Relaxed structures: Ni2InBi

Hydrostatic pressure was applied to Ni2InBi. The atoms and the lattice relaxed at each pressure.

Ni2InBi (started in P4mm), at 4 GPa, relaxed in PBEsol:
{"group": "Pmm2", "cell": {"a": 3.546, "b": 3.548, "c": 5.317}, "sites": [["Bi", "1d", 0.5, 0.5, 0.18], ["In", "1a", 0, 0, 0.8138], ["Ni", "1a", 0, 0, 0.3463], ["Ni", "1d", 0.5, 0.5, 0.6599]]}

Ni2InBi (started in P4mm), at 8 GPa, relaxed in PBEsol:
{"group": "Pmm2", "cell": {"a": 3.505, "b": 3.507, "c": 5.279}, "sites": [["Bi", "1d", 0.5, 0.5, 0.1784], ["In", "1a", 0, 0, 0.8153], ["Ni", "1a", 0, 0, 0.3484], ["Ni", "1d", 0.5, 0.5, 0.6579]]}

Ni2InBi (started in P4mm), at 12 GPa, relaxed in PBEsol:
{"group": "Pmm2", "cell": {"a": 3.47, "b": 3.472, "c": 5.247}, "sites": [["Bi", "1d", 0.5, 0.5, 0.8229], ["In", "1a", 0, 0, 0.1835], ["Ni", "1a", 0, 0, 0.6498], ["Ni", "1d", 0.5, 0.5, 0.3439]]}

Ni2InBi (P4mm), at 16 GPa, relaxed in PBEsol:
{"group": "P4mm", "cell": {"a": 3.439, "c": 5.22}, "sites": [["Bi", "1b", 0.5, 0.5, 0.8239], ["In", "1a", 0, 0, 0.1825], ["Ni", "1a", 0, 0, 0.6481], ["Ni", "1b", 0.5, 0.5, 0.3454]]}
